Relaxed structures: BeCdSe2

Biaxial strain was applied to BeCdSe2 in the (010) plane. Positive strain is tensile. Indices refer to the conventional cell of the ordered crystal (Cm). The atoms and the rest of the lattice relaxed, so that the only stress is the imposed one.

BeCdSe2 (Cm), relaxed in mBEEF (VASP):
{"group": "Cm", "cell": {"a": 13.087, "b": 3.92, "c": 7.066, "beta": 98.58}, "sites": [["Be", "2a", 0.2475, 0.5, 0.2439], ["Be", "2a", 0.4876, 0, 0.4706], ["Cd", "2a", 0.2388, 0, 0.7213], ["Cd", "2a", 0.4991, 0.5, 0.9996], ["Se", "2a", 0.1604, 0.5, 0.4951], ["Se", "2a", 0.2034, 0, 0.0816], ["Se", "2a", 0.4213, 0.5, 0.3239], ["Se", "2a", 0.4415, 0, 0.7592]]}

BeCdSe2 (Cm), -0.75% biaxial strain in the (010) plane, relaxed in r2SCAN (our DFT code):
{"group": "Cm", "cell": {"a": 12.968, "b": 3.938, "c": 7.006, "beta": 98.6}, "sites": [["Be", "2a", 0.2479, 0.5, 0.2422], ["Be", "2a", 0.4872, 0, 0.471], ["Cd", "2a", 0.2371, 0, 0.7197], ["Cd", "2a", 0.4993, 0.5, 0.9996], ["Se", "2a", 0.1607, 0.5, 0.4949], ["Se", "2a", 0.2041, 0, 0.081], ["Se", "2a", 0.4219, 0.5, 0.3252], ["Se", "2a", 0.4413, 0, 0.7617]]}

BeCdSe2 (Cm), -0.75% biaxial strain in the (010) plane, relaxed in PBEsol (our DFT code):
{"group": "Cm", "cell": {"a": 12.878, "b": 3.911, "c": 6.939, "beta": 98.64}, "sites": [["Be", "2a", 0.2478, 0.5, 0.2417], ["Be", "2a", 0.4871, 0, 0.4698], ["Cd", "2a", 0.2373, 0, 0.7199], ["Cd", "2a", 0.4995, 0.5, 0.9996], ["Se", "2a", 0.1607, 0.5, 0.4952], ["Se", "2a", 0.2041, 0, 0.0816], ["Se", "2a", 0.4219, 0.5, 0.3256], ["Se", "2a", 0.4412, 0, 0.7618]]}

BeCdSe2 (Cm), -0.75% biaxial strain in the (010) plane, relaxed in mBEEF (VASP):
{"group": "Cm", "cell": {"a": 12.988, "b": 3.941, "c": 7.015, "beta": 98.58}, "sites": [["Be", "2a", 0.2478, 0.5, 0.2436], ["Be", "2a", 0.4874, 0, 0.47], ["Cd", "2a", 0.2376, 0, 0.721], ["Cd", "2a", 0.4991, 0.5, 0.9984], ["Se", "2a", 0.1606, 0.5, 0.4953], ["Se", "2a", 0.2039, 0, 0.0827], ["Se", "2a", 0.4217, 0.5, 0.3245], ["Se", "2a", 0.4414, 0, 0.7597]]}

BeCdSe2 (Cm), -1.5% biaxial strain in the (010) plane, relaxed in r2SCAN (our DFT code):
{"group": "Cm", "cell": {"a": 12.87, "b": 3.964, "c": 6.953, "beta": 98.6}, "sites": [["Be", "2a", 0.248, 0.5, 0.2414], ["Be", "2a", 0.487, 0, 0.4706], ["Cd", "2a", 0.2363, 0, 0.7185], ["Cd", "2a", 0.499, 0.5, 0.9988], ["Se", "2a", 0.1608, 0.5, 0.495], ["Se", "2a", 0.2047, 0, 0.0818], ["Se", "2a", 0.4222, 0.5, 0.3264], ["Se", "2a", 0.4415, 0, 0.7627]]}

BeCdSe2 (Cm), -1.5% biaxial strain in the (010) plane, relaxed in PBEsol (our DFT code):
{"group": "Cm", "cell": {"a": 12.781, "b": 3.938, "c": 6.887, "beta": 98.64}, "sites": [["Be", "2a", 0.2479, 0.5, 0.2408], ["Be", "2a", 0.4868, 0, 0.4693], ["Cd", "2a", 0.2364, 0, 0.7186], ["Cd", "2a", 0.4992, 0.5, 0.9988], ["Se", "2a", 0.1608, 0.5, 0.4953], ["Se", "2a", 0.2048, 0, 0.0826], ["Se", "2a", 0.4222, 0.5, 0.327], ["Se", "2a", 0.4414, 0, 0.7629]]}

BeCdSe2 (Cm), -1.5% biaxial strain in the (010) plane, relaxed in mBEEF (VASP):
{"group": "Cm", "cell": {"a": 12.89, "b": 3.964, "c": 6.962, "beta": 98.58}, "sites": [["Be", "2a", 0.248, 0.5, 0.2429], ["Be", "2a", 0.4871, 0, 0.4698], ["Cd", "2a", 0.2366, 0, 0.7198], ["Cd", "2a", 0.4991, 0.5, 0.9979], ["Se", "2a", 0.1606, 0.5, 0.4952], ["Se", "2a", 0.2046, 0, 0.0834], ["Se", "2a", 0.4219, 0.5, 0.3255], ["Se", "2a", 0.4416, 0, 0.7607]]}

BeCdSe2 (Cm), -2.25% biaxial strain in the (010) plane, relaxed in r2SCAN (our DFT code):
{"group": "Cm", "cell": {"a": 12.772, "b": 3.991, "c": 6.9, "beta": 98.6}, "sites": [["Be", "2a", 0.2482, 0.5, 0.2406], ["Be", "2a", 0.4867, 0, 0.4702], ["Cd", "2a", 0.2354, 0, 0.7171], ["Cd", "2a", 0.4988, 0.5, 0.9979], ["Se", "2a", 0.1609, 0.5, 0.4951], ["Se", "2a", 0.2053, 0, 0.0828], ["Se", "2a", 0.4225, 0.5, 0.3277], ["Se", "2a", 0.4417, 0, 0.7637]]}

BeCdSe2 (Cm), -2.25% biaxial strain in the (010) plane, relaxed in PBEsol (our DFT code):
{"group": "Cm", "cell": {"a": 12.683, "b": 3.965, "c": 6.834, "beta": 98.64}, "sites": [["Be", "2a", 0.248, 0.5, 0.2398], ["Be", "2a", 0.4864, 0, 0.4689], ["Cd", "2a", 0.2355, 0, 0.7171], ["Cd", "2a", 0.499, 0.5, 0.9979], ["Se", "2a", 0.1609, 0.5, 0.4954], ["Se", "2a", 0.2055, 0, 0.0837], ["Se", "2a", 0.4226, 0.5, 0.3285], ["Se", "2a", 0.4417, 0, 0.764]]}

BeCdSe2 (Cm), -2.25% biaxial strain in the (010) plane, relaxed in mBEEF (VASP):
{"group": "Cm", "cell": {"a": 12.792, "b": 3.989, "c": 6.909, "beta": 98.58}, "sites": [["Be", "2a", 0.248, 0.5, 0.2418], ["Be", "2a", 0.4867, 0, 0.47], ["Cd", "2a", 0.2358, 0, 0.7173], ["Cd", "2a", 0.4991, 0.5, 0.9979], ["Se", "2a", 0.1605, 0.5, 0.4949], ["Se", "2a", 0.2054, 0, 0.0836], ["Se", "2a", 0.4221, 0.5, 0.3272], ["Se", "2a", 0.4418, 0, 0.7624]]}

BeCdSe2 (Cm), -2.25% biaxial strain in the (010) plane, other dimensions held, relaxed in r2SCAN (our DFT code):
{"group": "Cm", "cell": {"a": 12.772, "b": 3.915, "c": 6.9, "beta": 98.6}, "sites": [["Be", "2a", 0.2478, 0.5, 0.2405], ["Be", "2a", 0.4867, 0, 0.4704], ["Cd", "2a", 0.2365, 0, 0.7181], ["Cd", "2a", 0.4992, 0.5, 0.001], ["Se", "2a", 0.1603, 0.5, 0.4934], ["Se", "2a", 0.2052, 0, 0.0813], ["Se", "2a", 0.4218, 0.5, 0.3276], ["Se", "2a", 0.4419, 0, 0.763]]}

BeCdSe2 (Cm), -2.25% biaxial strain in the (010) plane, other dimensions held, relaxed in PBEsol (our DFT code):
{"group": "Cm", "cell": {"a": 12.683, "b": 3.887, "c": 6.834, "beta": 98.64}, "sites": [["Be", "2a", 0.2477, 0.5, 0.2397], ["Be", "2a", 0.4865, 0, 0.4692], ["Cd", "2a", 0.2367, 0, 0.718], ["Cd", "2a", 0.4995, 0.5, 0.0014], ["Se", "2a", 0.1602, 0.5, 0.4934], ["Se", "2a", 0.2053, 0, 0.0818], ["Se", "2a", 0.4217, 0.5, 0.3284], ["Se", "2a", 0.4419, 0, 0.7633]]}

BeCdSe2 (Cm), -2.25% biaxial strain in the (010) plane, other dimensions held, relaxed in mBEEF (VASP):
{"group": "Cm", "cell": {"a": 12.792, "b": 3.92, "c": 6.909, "beta": 98.58}, "sites": [["Be", "2a", 0.2478, 0.5, 0.2424], ["Be", "2a", 0.4868, 0, 0.4689], ["Cd", "2a", 0.2368, 0, 0.7202], ["Cd", "2a", 0.4993, 0.5, 0.9991], ["Se", "2a", 0.1603, 0.5, 0.4945], ["Se", "2a", 0.205, 0, 0.0835], ["Se", "2a", 0.4217, 0.5, 0.326], ["Se", "2a", 0.4418, 0, 0.7606]]}
